Computed properties of TaW2C (Cmmm)

This crystal was built from HfTi2C (Cmmm) by replacing Hf by Ta, then replacing Ti by W.

How was it computed?
The geometry is from PBEsol (VASP, 520 eV cutoff) under symmetry constraints. Single-point runs followed with the hybrid HSE06 (VASP) and the hybrid sX-LDA (VASP). Values from the machine-learned potential PET-OMat-S follow a separate relaxation.

Computing times, on virtual CPUs of a shared AMD EPYC server
Method | k-points | One run
PBEsol (VASP) | 9×9×12 | 2.4 min on 1 CPU
r2SCAN (VASP) | 9×9×12 | 2.9 min on 2 CPUs
HSE06 (VASP) | 8×8×10 | 37 min on 16 CPUs
sX-LDA (VASP) | 8×8×10 | 69 min on 16 CPUs
PET-OMat-S | n/a | under 1 s on 1 CPU
One run is the wall time to compute the 4-atom cell from scratch, at fixed geometry with those k-points, plus any analysis of its bands, orbitals and charges, which differs between methods. HSE06 (VASP) takes its exact exchange from every second k-point along each axis. sX-LDA (VASP) takes its exact exchange from every second k-point along each axis.

A machine-learned potential finds that this structure, once disturbed, distorts and gains at least 69 meV per atom. The formation energy's elemental references include diamond-cubic C. The Fermi velocity is from interpolated bands, which at times puts it 10 to 20% too low. HSE06 tends to make a metal's bands too wide and its moments too large, so a GGA is often nearer to measurement. sX-LDA tends to make a metal's bands too wide and its moments too large, so a GGA is often nearer to measurement. sX-LDA is the LDA with full exact exchange under Thomas-Fermi (exponential) screening. This is VASP's form of it, with one range for all crystals, so its errors needn't be those of other published forms. The density of states is a broadened average over interpolated bands, and can be 20% or more from the value at the Fermi level itself.

Where are the atoms?
The crystal is orthorhombic (Cmmm). Its primitive cell in extended XYZ format, in Å:
4
Lattice="2.2743 -4.1437 0 2.2743 4.1437 0 0 0 2.9745" pbc="T T T"
C 2.274 0 0
W 2.274 -1.436 1.487
W 2.274 1.436 1.487
Ta 0 0 0

What does the calculation predict?
Formation energy (eV/atom): PBEsol gives −0.076, PET-OMat-S gives −0.063
Volume per atom (Å³): PBEsol gives 14.02, PET-OMat-S gives 14.39
Density of states at E_F (states/eV per atom): PBEsol gives 0.63, HSE06 gives 0.45, sX-LDA gives 0.54
Highest phonon at Γ (cm⁻¹): PBEsol gives 794, PET-OMat-S gives 771
Mean Fermi velocity (10⁵ m/s): PBEsol gives 3.5, HSE06 gives 4.7, sX-LDA gives 4.2

It has no band gap in PBEsol, and the states at the Fermi level are mainly W d and Ta d. It has none in HSE06 or sX-LDA either.

What is known of its stability?
At 0 K, PBEsol finds it unstable against strain.